Tetragonal GaAl3Se4 from first principles

This crystal was built from GaAl3Te4 (I-42m; itself made from In3GaTe4 by substitution) by replacing Te by Se.

Structure relaxed by PBEsol in a DFT program. Relaxed separately: the machine-learned potential MACE-MPA-0.

Computing times, on virtual CPUs of a shared Intel Xeon (Granite Rapids) server
Method | k-points | One run
PBEsol | 7×7×7 | 74 s on 1 CPU
r2SCAN | 7×7×7 | 4.2 min on 2 CPUs
HSE06 | 4×4×4 | 4.2 min on 1 CPU
MACE-MPA-0 | n/a | under 1 s on 1 CPU
One run is the wall time to compute the 8-atom cell from scratch, at fixed geometry with those k-points, plus any analysis of its bands, orbitals and charges, which differs between methods.

A machine-learned potential finds that this structure, once disturbed, distorts and gains at least 97 meV per atom. The density of states is a broadened average over interpolated bands, and can be 20% or more from the value at the Fermi level itself.

The crystal is tetragonal (I-42m). Its primitive cell in fractional coordinates:
a, b, c = 6.177, 6.177, 6.177 Å; α, β, γ = 103.91°, 103.91°, 121.29°
Al 0.5 0 0.5
Al 0 0.5 0.5
Al 0.5 0.5 0
Ga 0 0 0
Se 0.4277 0.4277 0.3505
Se 0.0773 0.0773 0.6495
Se 0.5723 0.9227 0
Se 0.9227 0.5723 0

Method | Formation energy (eV/atom) | Volume per atom (Å³) | Density of states at E_F (states/eV per atom)
PBEsol | −0.367 | 21.94 | 0.09
MACE-MPA-0 | −0.360 | 23.82 | n/a

It has no band gap in PBEsol.

At 0 K, MACE-MPA-0 finds it unstable, with imaginary vibration at the zone centre (down to 104i cm⁻¹).